Relaxed structures: Al3As2Sb

In Al3As2Sb, every Al atom was replaced by Ga or In. Each began in the structure of Al3As2Sb, and the atoms and the lattice relaxed within its symmetry.

Al3As2Sb (Pmn21), relaxed in PBEsol:
{"group": "Pmn2_1", "cell": {"a": 4.128, "b": 12.424, "c": 5.803}, "sites": [["Al", "2a", 0, 0.2644, 0.0114], ["Al", "2a", 0, 0.5799, 0.0102], ["Al", "2a", 0, 0.9034, 0.9762], ["As", "2a", 0, 0.4215, 0.7516], ["As", "2a", 0, 0.7366, 0.749], ["Sb", "2a", 0, 0.0892, 0.7516]]}

Ga3As2Sb (Pmn21), relaxed in r2SCAN (doubtful: two programs disagree under PBEsol):
{"group": "Pmn2_1", "cell": {"a": 4.123, "b": 12.388, "c": 5.795}, "sites": [["As", "2a", 0, 0.4211, 0.7526], ["As", "2a", 0, 0.7381, 0.7496], ["Ga", "2a", 0, 0.2631, 0.0107], ["Ga", "2a", 0, 0.5804, 0.0096], ["Ga", "2a", 0, 0.9044, 0.978], ["Sb", "2a", 0, 0.0886, 0.7494]]}

Ga3As2Sb (Pmn21), relaxed in PBEsol (doubtful: two programs disagree under PBEsol):
{"group": "Pmn2_1", "cell": {"a": 4.112, "b": 12.379, "c": 5.788}, "sites": [["As", "2a", 0, 0.4211, 0.7526], ["As", "2a", 0, 0.7379, 0.7496], ["Ga", "2a", 0, 0.2632, 0.0106], ["Ga", "2a", 0, 0.5802, 0.0101], ["Ga", "2a", 0, 0.9042, 0.9767], ["Sb", "2a", 0, 0.0884, 0.7504]]}

In3As2Sb (Pmn21), relaxed in PBEsol:
{"group": "Pmn2_1", "cell": {"a": 4.406, "b": 13.269, "c": 6.206}, "sites": [["As", "2a", 0, 0.4211, 0.7523], ["As", "2a", 0, 0.7383, 0.749], ["In", "2a", 0, 0.2623, 0.0095], ["In", "2a", 0, 0.5805, 0.0105], ["In", "2a", 0, 0.9049, 0.9776], ["Sb", "2a", 0, 0.0882, 0.7511]]}

Ga3As2Sb (Pmn21), held on the lattice of Al3As2Sb, relaxed in r2SCAN:
{"group": "Pmn2_1", "cell": {"a": 4.133, "b": 12.44, "c": 5.818}, "sites": [["As", "2a", 0, 0.4211, 0.7528], ["As", "2a", 0, 0.7382, 0.7498], ["Ga", "2a", 0, 0.2631, 0.0105], ["Ga", "2a", 0, 0.5804, 0.0093], ["Ga", "2a", 0, 0.9044, 0.9781], ["Sb", "2a", 0, 0.0885, 0.7494]]}

Ga3As2Sb (Pmn21), held on the lattice of Al3As2Sb, relaxed in PBEsol:
{"group": "Pmn2_1", "cell": {"a": 4.128, "b": 12.424, "c": 5.803}, "sites": [["As", "2a", 0, 0.4211, 0.7526], ["As", "2a", 0, 0.738, 0.7497], ["Ga", "2a", 0, 0.2632, 0.0105], ["Ga", "2a", 0, 0.5803, 0.01], ["Ga", "2a", 0, 0.9043, 0.977], ["Sb", "2a", 0, 0.0884, 0.7502]]}
